RbKO2 (C2/m)

RbKO2 was built from KO (Cmce) by making a 2 + 2 superlattice of K and Rb (001) planes.

How was it computed?
r2SCAN: meta-GGA DFT (VASP), gave the structure
HSE06: hybrid DFT (Quantum ESPRESSO), at the r2SCAN geometry
PBEsol: plane-wave DFT (VASP), relaxed for itself

Computing times, on virtual CPUs of a shared Intel Xeon server
Method | k-points | One run
r2SCAN (VASP) | 5×5×2 | not given
PBEsol (VASP) | 5×5×2 | not given
PBE0 (VASP) | 3×3×1 | not given
HSE06 (Quantum ESPRESSO) | 3×3×1 | 5.8 min on 16 CPUs
HSE06+BSE (VASP) | 5×5×2 | not given
One run is the wall time to compute the 16-atom cell from scratch, at fixed geometry with those k-points, plus any analysis of its bands, orbitals and charges, which differs between methods. The time of a method with +BSE in its name includes its semilocal bands and screening, but not the run whose gap it borrows.

Optical values are for the mean permittivity over polarisations, from direct transitions, broadened by 0.1 eV or more, and lack excitons, local fields and phonons. They have a k-mesh of their own (8×8×4), which can leave them a few per cent off. For HSE06 they come from the transitions of r2SCAN, all moved by the difference between the direct gaps, which can jump by a few tenths of an eV where that gap changes its k-point or its bands. The onset of absorption is not the band gap. In tests on known crystals, it was typically 23% too low in PBEsol and 8% too low in r2SCAN, but 9% too high with the hybrid HSE06. In tests on transparent crystals, the index at 589 nm was typically 11% too high in PBEsol and 6% too high in r2SCAN, and 3 or 4% off with the hybrid HSE06.

Where are the atoms?
The crystal is monoclinic (C2/m). Its primitive cell in extended XYZ format, in Å:
16
Lattice="4.9689 0.0039 -0.0016 -0.1735 4.9659 0.0016 -0.0043 0.0042 13.2636" pbc="T T T"
O 1.965 2.902 6.378
O 1.944 2.923 12.619
O 2.828 2.07 0.253
O 2.845 2.053 7.276
O 0.269 4.539 2.88
O 0.259 4.549 9.488
O 4.524 0.433 3.752
O 4.53 0.427 10.407
Rb 0.362 2.046 1.564
Rb 4.431 2.926 5.068
Rb 2.03 0.437 5.068
Rb 2.763 4.535 1.564
K 0.384 2.034 8.385
K 4.405 2.942 11.51
K 2.012 0.463 11.51
K 2.777 4.513 8.385

What does the calculation predict?
Property | r2SCAN | HSE06 | PBEsol
Band gap (eV) | 2.74 | 3.81 | 2.29
Formation energy (eV/atom) | −1.185 | n/a | −1.107
Volume per atom (Å³) | 20.46 | n/a | 20.08
Onset of strong absorption (10 per μm), in eV | 3.64 | 4.63 | 3.27
Reflectance at 589 nm (%) | 6.5 | 5.5 | 8.2
Refractive index at 589 nm | 1.69 | 1.61 | 1.80

In r2SCAN the gap is nearly direct in this ordered cell; the valence edge is mainly O p; the conduction edge is mainly O p and Rb s. Excitons were added by the Bethe-Salpeter equation (HSE06+BSE, in VASP), on r2SCAN bands moved rigidly to the gap of HSE06. A supercell's folded zone can make an indirect gap and its exciton count as direct. In tests, such excitons' binding energies lay 10 to 90% above those of published calculations. The ions are held still. In a polar crystal their screening weakens the real binding, at times severalfold if it is well under 1 eV. In HSE06+BSE, the lowest direct exciton's binding energy is 2.64 eV. The binding energy counts from the smallest direct gap, and that exciton is dark or weak.

What is known of its stability?
At 0 K, PBEsol finds no imaginary vibration at the zone centre.